Relaxed structures: TiSi2C3

A uniaxial stress strained TiSi2C3 along [0001]. Positive strain is tensile. Indices refer to the conventional cell of the ordered crystal (P63mc). The atoms and the rest of the lattice relaxed, so that the only stress is the imposed one.

TiSi2C3 (P63mc), relaxed in SOGGA11 (VASP):
{"group": "P6_3mc", "cell": {"a": 3.138, "c": 15.768}, "sites": [["C", "2a", 0, 0, 0.3748], ["C", "2b", "1/3", "2/3", 0.0325], ["C", "2b", "1/3", "2/3", 0.7176], ["Si", "2a", 0, 0, 0.496], ["Si", "2b", "1/3", "2/3", 0.8367], ["Ti", "2b", "1/3", "2/3", 0.1656]]}

TiSi2C3 (P63mc), +1% uniaxial strain along [0001], relaxed in r2SCAN (VASP):
{"group": "P6_3mc", "cell": {"a": 3.14, "c": 15.909}, "sites": [["C", "2a", 0, 0, 0.3748], ["C", "2b", "1/3", "2/3", 0.0333], ["C", "2b", "1/3", "2/3", 0.7171], ["Si", "2a", 0, 0, 0.4961], ["Si", "2b", "1/3", "2/3", 0.8363], ["Ti", "2b", "1/3", "2/3", 0.1656]]}

TiSi2C3 (P63mc), +1% uniaxial strain along [0001], relaxed in PBEsol (VASP):
{"group": "P6_3mc", "cell": {"a": 3.133, "c": 15.873}, "sites": [["C", "2a", 0, 0, 0.3748], ["C", "2b", "1/3", "2/3", 0.0337], ["C", "2b", "1/3", "2/3", 0.7167], ["Si", "2a", 0, 0, 0.4964], ["Si", "2b", "1/3", "2/3", 0.8362], ["Ti", "2b", "1/3", "2/3", 0.1653]]}

TiSi2C3 (P63mc), +1% uniaxial strain along [0001], relaxed in SOGGA11 (VASP):
{"group": "P6_3mc", "cell": {"a": 3.132, "c": 15.926}, "sites": [["C", "2a", 0, 0, 0.3749], ["C", "2b", "1/3", "2/3", 0.0324], ["C", "2b", "1/3", "2/3", 0.7181], ["Si", "2a", 0, 0, 0.4956], ["Si", "2b", "1/3", "2/3", 0.8367], ["Ti", "2b", "1/3", "2/3", 0.1654]]}

TiSi2C3 (P63mc), +2% uniaxial strain along [0001], relaxed in r2SCAN (VASP):
{"group": "P6_3mc", "cell": {"a": 3.135, "c": 16.067}, "sites": [["C", "2a", 0, 0, 0.3748], ["C", "2b", "1/3", "2/3", 0.0332], ["C", "2b", "1/3", "2/3", 0.7175], ["Si", "2a", 0, 0, 0.4958], ["Si", "2b", "1/3", "2/3", 0.8363], ["Ti", "2b", "1/3", "2/3", 0.1654]]}

TiSi2C3 (P63mc), +2% uniaxial strain along [0001], relaxed in PBEsol (VASP):
{"group": "P6_3mc", "cell": {"a": 3.128, "c": 16.03}, "sites": [["C", "2a", 0, 0, 0.3749], ["C", "2b", "1/3", "2/3", 0.0337], ["C", "2b", "1/3", "2/3", 0.7171], ["Si", "2a", 0, 0, 0.4961], ["Si", "2b", "1/3", "2/3", 0.8362], ["Ti", "2b", "1/3", "2/3", 0.1651]]}

TiSi2C3 (P63mc), +2% uniaxial strain along [0001], relaxed in SOGGA11 (VASP):
{"group": "P6_3mc", "cell": {"a": 3.128, "c": 16.083}, "sites": [["C", "2a", 0, 0, 0.375], ["C", "2b", "1/3", "2/3", 0.0324], ["C", "2b", "1/3", "2/3", 0.7185], ["Si", "2a", 0, 0, 0.4953], ["Si", "2b", "1/3", "2/3", 0.8366], ["Ti", "2b", "1/3", "2/3", 0.1653]]}

TiSi2C3 (P63mc), +3% uniaxial strain along [0001], relaxed in r2SCAN (VASP):
{"group": "P6_3mc", "cell": {"a": 3.131, "c": 16.224}, "sites": [["C", "2a", 0, 0, 0.3749], ["C", "2b", "1/3", "2/3", 0.0332], ["C", "2b", "1/3", "2/3", 0.7179], ["Si", "2a", 0, 0, 0.4956], ["Si", "2b", "1/3", "2/3", 0.8363], ["Ti", "2b", "1/3", "2/3", 0.1653]]}

TiSi2C3 (P63mc), +3% uniaxial strain along [0001], relaxed in PBEsol (VASP):
{"group": "P6_3mc", "cell": {"a": 3.123, "c": 16.187}, "sites": [["C", "2a", 0, 0, 0.375], ["C", "2b", "1/3", "2/3", 0.0336], ["C", "2b", "1/3", "2/3", 0.7175], ["Si", "2a", 0, 0, 0.4959], ["Si", "2b", "1/3", "2/3", 0.8362], ["Ti", "2b", "1/3", "2/3", 0.165]]}

TiSi2C3 (P63mc), +3% uniaxial strain along [0001], relaxed in SOGGA11 (VASP):
{"group": "P6_3mc", "cell": {"a": 3.123, "c": 16.241}, "sites": [["C", "2a", 0, 0, 0.375], ["C", "2b", "1/3", "2/3", 0.0323], ["C", "2b", "1/3", "2/3", 0.7189], ["Si", "2a", 0, 0, 0.495], ["Si", "2b", "1/3", "2/3", 0.8367], ["Ti", "2b", "1/3", "2/3", 0.1653]]}

TiSi2C3 (P63mc), +3% uniaxial strain along [0001], other dimensions held, relaxed in r2SCAN (VASP):
{"group": "P6_3mc", "cell": {"a": 3.145, "c": 16.224}, "sites": [["C", "2a", 0, 0, 0.3748], ["C", "2b", "1/3", "2/3", 0.0332], ["C", "2b", "1/3", "2/3", 0.7177], ["Si", "2a", 0, 0, 0.4957], ["Si", "2b", "1/3", "2/3", 0.8363], ["Ti", "2b", "1/3", "2/3", 0.1655]]}

TiSi2C3 (P63mc), +3% uniaxial strain along [0001], other dimensions held, relaxed in PBEsol (VASP):
{"group": "P6_3mc", "cell": {"a": 3.138, "c": 16.187}, "sites": [["C", "2a", 0, 0, 0.3749], ["C", "2b", "1/3", "2/3", 0.0336], ["C", "2b", "1/3", "2/3", 0.7172], ["Si", "2a", 0, 0, 0.496], ["Si", "2b", "1/3", "2/3", 0.8362], ["Ti", "2b", "1/3", "2/3", 0.1652]]}

TiSi2C3 (P63mc), +3% uniaxial strain along [0001], other dimensions held, relaxed in SOGGA11 (VASP):
{"group": "P6_3mc", "cell": {"a": 3.138, "c": 16.241}, "sites": [["C", "2a", 0, 0, 0.3749], ["C", "2b", "1/3", "2/3", 0.0323], ["C", "2b", "1/3", "2/3", 0.7187], ["Si", "2a", 0, 0, 0.4951], ["Si", "2b", "1/3", "2/3", 0.8366], ["Ti", "2b", "1/3", "2/3", 0.1654]]}
